Relaxed structures: YCo2B2

Films of YCo2B2 with (101) faces were cut to different thicknesses. Each has the bulk's composition, and bare surfaces. The in-plane lattice was held at the bulk's, and all atoms relaxed.

YCo2B2 (I4/mmm), relaxed in PBE (Quantum ESPRESSO):
{"group": "I4/mmm", "cell": {"a": 3.546, "c": 9.422}, "sites": [["B", "4e", 0, 0, 0.3478], ["Co", "4d", 0, 0.5, 0.25], ["Y", "2a", 0, 0, 0]]}

The (101) surface of YCo2B2 (I4/mmm), 6.6 Å film, relaxed in PBE (Quantum ESPRESSO):
10
Lattice="3.5462 0 0 -1.7731 5.0335 0 0 0 18.6296" pbc="T T F"
B 1.773 0.792 6.689
Co 0 1.472 6.93
Y 1.773 3.717 7.601
Co 1.773 0.988 8.573
B 0 1.965 8.889
B 0 4.348 9.74
Co 0 0.292 10.057
Y 1.773 2.596 11.029
Co 0 4.841 11.7
B 0 0.488 11.941

The (101) surface of YCo2B2 (I4/mmm), 10.0 Å film, relaxed in PBE (Quantum ESPRESSO):
15
Lattice="3.5462 0 0 -1.7731 5.0335 0 0 0 21.948" pbc="T T F"
B 1.773 0.794 6.643
Co 0 1.471 6.894
Y 1.773 3.722 7.609
Co 1.773 0.962 8.54
B 0 1.858 8.847
B 0 4.453 9.812
Co 0 0.316 10.144
Y 1.773 2.531 10.974
Co 0 4.745 11.804
B 0 0.608 12.136
B 0 3.204 13.101
Co 1.773 4.099 13.408
Y 1.773 1.34 14.339
Co 0 3.591 15.054
B 1.773 4.268 15.305

The (101) surface of YCo2B2 (I4/mmm), 13.3 Å film, relaxed in PBE (Quantum ESPRESSO):
20
Lattice="3.5462 0 0 -1.7731 5.0335 0 0 0 25.2664" pbc="T T F"
B 1.773 0.792 6.646
Co 0 1.473 6.9
Y 1.773 3.718 7.604
Co 1.773 0.959 8.541
B 0 1.856 8.854
B 0 4.44 9.806
Co 0 0.305 10.141
Y 1.773 2.527 10.98
Co 0 4.724 11.801
B 0 0.554 12.119
B 0 3.256 13.148
Co 1.773 4.119 13.466
Y 1.773 1.283 14.287
Co 0 3.505 15.125
B 1.773 4.404 15.461
B 0 1.954 16.413
Co 1.773 2.851 16.725
Y 1.773 0.093 17.663
Co 0 2.337 18.366
B 1.773 3.018 18.62
